Relaxed structures: PtB

In PtB, every Pt atom was replaced by Pd or Au. Each began in the structure of PtB, and the atoms and the lattice relaxed within its symmetry.

PtB (P-3m1), relaxed in LDA (Quantum ESPRESSO):
{"group": "P-3m1", "cell": {"a": 3.052, "c": 5.548}, "sites": [["B", "2d", "1/3", "2/3", 0.5871], ["Pt", "2d", "1/3", "2/3", 0.2046]]}

PtB (P-3m1), relaxed in MS0 (VASP):
{"group": "P-3m1", "cell": {"a": 3.06, "c": 5.573}, "sites": [["B", "2d", "1/3", "2/3", 0.5866], ["Pt", "2d", "1/3", "2/3", 0.2043]]}

PdB (P-3m1), relaxed in r2SCAN (VASP):
{"group": "P-3m1", "cell": {"a": 2.971, "c": 5.797}, "sites": [["B", "2d", "1/3", "2/3", 0.5742], ["Pd", "2d", "1/3", "2/3", 0.2022]]}

PdB (P-3m1), relaxed in PBEsol (VASP):
{"group": "P-3m1", "cell": {"a": 2.947, "c": 5.758}, "sites": [["B", "2d", "1/3", "2/3", 0.5753], ["Pd", "2d", "1/3", "2/3", 0.2006]]}

PdB (P-3m1), relaxed in LDA (Quantum ESPRESSO):
{"group": "P-3m1", "cell": {"a": 2.931, "c": 5.708}, "sites": [["B", "2d", "1/3", "2/3", 0.5759], ["Pd", "2d", "1/3", "2/3", 0.1999]]}

PdB (P-3m1), relaxed in MS0 (VASP):
{"group": "P-3m1", "cell": {"a": 2.943, "c": 5.784}, "sites": [["B", "2d", "1/3", "2/3", 0.5728], ["Pd", "2d", "1/3", "2/3", 0.2015]]}

AuB (P-3m1), unstable to distortion according to a learned potential, relaxed in r2SCAN (VASP):
{"group": "P-3m1", "cell": {"a": 2.975, "c": 6.768}, "sites": [["Au", "2d", "1/3", "2/3", 0.1708], ["B", "2d", "1/3", "2/3", 0.5066]]}

AuB (P-3m1), unstable to distortion according to a learned potential, relaxed in PBEsol (VASP):
{"group": "P-3m1", "cell": {"a": 2.968, "c": 6.493}, "sites": [["Au", "2d", "1/3", "2/3", 0.1751], ["B", "2d", "1/3", "2/3", 0.5188]]}

AuB (P-3m1), unstable to distortion according to a learned potential, relaxed in LDA (Quantum ESPRESSO):
{"group": "P-3m1", "cell": {"a": 2.944, "c": 6.436}, "sites": [["Au", "2d", "1/3", "2/3", 0.1752], ["B", "2d", "1/3", "2/3", 0.5196]]}

AuB (P-3m1), unstable to distortion according to a learned potential, relaxed in MS0 (VASP):
{"group": "P-3m1", "cell": {"a": 2.949, "c": 6.649}, "sites": [["Au", "2d", "1/3", "2/3", 0.171], ["B", "2d", "1/3", "2/3", 0.51]]}

AuB (P-3m1), held on the lattice of PtB, relaxed in r2SCAN (VASP):
{"group": "P-3m1", "cell": {"a": 3.092, "c": 5.623}, "sites": [["Au", "2d", "1/3", "2/3", 0.1789], ["B", "2d", "1/3", "2/3", 0.5492]]}

AuB (P-3m1), held on the lattice of PtB, relaxed in PBEsol (VASP):
{"group": "P-3m1", "cell": {"a": 3.069, "c": 5.593}, "sites": [["Au", "2d", "1/3", "2/3", 0.1803], ["B", "2d", "1/3", "2/3", 0.5529]]}

AuB (P-3m1), held on the lattice of PtB, relaxed in LDA (Quantum ESPRESSO):
{"group": "P-3m1", "cell": {"a": 3.051, "c": 5.548}, "sites": [["Au", "2d", "1/3", "2/3", 0.1806], ["B", "2d", "1/3", "2/3", 0.554]]}

AuB (P-3m1), held on the lattice of PtB, relaxed in MS0 (VASP):
{"group": "P-3m1", "cell": {"a": 3.06, "c": 5.573}, "sites": [["Au", "2d", "1/3", "2/3", 0.1778], ["B", "2d", "1/3", "2/3", 0.5488]]}
